Relaxed structures: SnGeSi2O8

Biaxial strain was applied to SnGeSi2O8 in the (001) plane. Positive strain is tensile. Indices refer to the conventional cell of the ordered crystal (P2/m). The atoms and the rest of the lattice relaxed, so that the only stress is the imposed one.

SnGeSi2O8 (P2/m), -0.75% biaxial strain in the (001) plane, relaxed in PBEsol (GPAW):
{"group": "P2/m", "cell": {"a": 4.363, "b": 2.853, "c": 8.919, "beta": 90.74}, "sites": [["Ge", "1e", 0.5, 0.5, 0], ["O", "2m", 0.2718, 0, 0.3898], ["O", "2m", 0.296, 0, 0.9033], ["O", "2n", 0.1867, 0.5, 0.673], ["O", "2n", 0.1888, 0.5, 0.1508], ["Si", "2m", 0.0016, 0, 0.7609], ["Sn", "1h", 0.5, 0.5, 0.5]]}

SnGeSi2O8 (P2/m), +0.75% biaxial strain in the (001) plane, relaxed in PBEsol (GPAW):
{"group": "P2/m", "cell": {"a": 4.429, "b": 2.896, "c": 8.774, "beta": 90.92}, "sites": [["Ge", "1e", 0.5, 0.5, 0], ["O", "2m", 0.2801, 0, 0.3868], ["O", "2m", 0.3019, 0, 0.9001], ["O", "2n", 0.1777, 0.5, 0.6693], ["O", "2n", 0.1835, 0.5, 0.1476], ["Si", "2m", 0.0008, 0, 0.7608], ["Sn", "1h", 0.5, 0.5, 0.5]]}

SnGeSi2O8 (P2/m), +1.5% biaxial strain in the (001) plane, relaxed in PBEsol (GPAW):
{"group": "P2/m", "cell": {"a": 4.462, "b": 2.917, "c": 8.705, "beta": 91.0}, "sites": [["Ge", "1e", 0.5, 0.5, 0], ["O", "2m", 0.2829, 0, 0.3859], ["O", "2m", 0.3037, 0, 0.899], ["O", "2n", 0.1742, 0.5, 0.6679], ["O", "2n", 0.1819, 0.5, 0.1465], ["Si", "2m", 0.0004, 0, 0.7607], ["Sn", "1h", 0.5, 0.5, 0.5]]}

SnGeSi2O8 (P2/m), +1.5% biaxial strain in the (001) plane, other dimensions held, relaxed in PBEsol (GPAW):
{"group": "P2/m", "cell": {"a": 4.462, "b": 2.917, "c": 8.845, "beta": 90.84}, "sites": [["Ge", "1e", 0.5, 0.5, 0], ["O", "2m", 0.2807, 0, 0.3873], ["O", "2m", 0.3016, 0, 0.9006], ["O", "2n", 0.1769, 0.5, 0.6698], ["O", "2n", 0.1839, 0.5, 0.1482], ["Si", "2m", 0.0005, 0, 0.7607], ["Sn", "1h", 0.5, 0.5, 0.5]]}
